Tetragonal IrPd8 from first principles

This crystal was derived from IrNi8 (I4/mmm) by replacing Ni by Ru, then replacing Ru by Fe, then replacing Fe by Pd.

The DFT code relaxed the cell in PBEsol, with the DFT code's soft PAW datasets, plane waves to 420 eV, Gaussian smearing of 0.1 eV. A copy was also relaxed with the hybrid HSE06, the machine-learned potential SevenNet-0 and r2SCAN.

Computing times, on virtual CPUs of a shared AMD EPYC server
Method | k-points | One run
PBEsol | 10×10×10 | 79 s on 1 CPU
r2SCAN | 10×10×10 | 76 s on 1 CPU
HSE06 | 10×10×10 | 1.7 min on 16 CPUs
SevenNet-0 | n/a | under 1 s on 1 CPU
PBEsol+DMFT (w2dynamics) | 10×10×10 | not given
One run is the wall time to compute the 9-atom cell from scratch, at fixed geometry with those k-points, plus any analysis of its bands, orbitals and charges, which differs between methods. DMFT's k-points and times are for primitive cells, which can have fewer atoms, and one run covers its bands and all the iterations of its loop.

HSE06 tends to make a metal's bands too wide and its moments too large, so a GGA is often nearer to measurement. The density of states is a broadened average over interpolated bands, and can be 20% or more from the value at the Fermi level itself.

Property | PBEsol | HSE06 | SevenNet-0 | r2SCAN
Formation energy (eV/atom) | 0.064 | 0.067 | 0.058 | 0.070
Volume per atom (Å³) | 14.47 | 14.76 | 15.38 | 14.81
Bulk modulus (GPa) | n/a | n/a | 171 | n/a
Density of states at E_F (states/eV per atom) | 2.01 | 1.17 | n/a | 1.91
Highest phonon at Γ (cm⁻¹) | 209 | n/a | 163 | n/a

It has no band gap in PBEsol, and the states at the Fermi level are mainly Pd d and Ir d. It has none in HSE06 either. Dynamical mean-field theory (PBEsol+DMFT in w2dynamics; U = 5.1 eV and J = 0.7 eV on Pd d) describes the paramagnet at 600 K. Such results depend on U and J. The paramagnet is a Fermi liquid. It has a mass enhancement of 1.1 and no large unscreened d moment.

At 0 K, PBEsol finds no imaginary vibration at the zone centre. In PBEsol it is unstable against its elements.

The crystal is tetragonal (I4/mmm). Its primitive cell in POSCAR format:
IrPd8
1.0
-4.1041 4.1041 1.9332
4.1041 -4.1041 1.9332
4.1041 4.1041 -1.9332
Pd Ir
8 1
Direct
0.3351 0.3351 0.6703
0.6649 0.6649 0.3297
0.3351 0.6649 0
0.6649 0.3351 0
0 0.3314 0.3314
0 0.6686 0.6686
0.3314 0 0.3314
0.6686 0 0.6686
0 0 0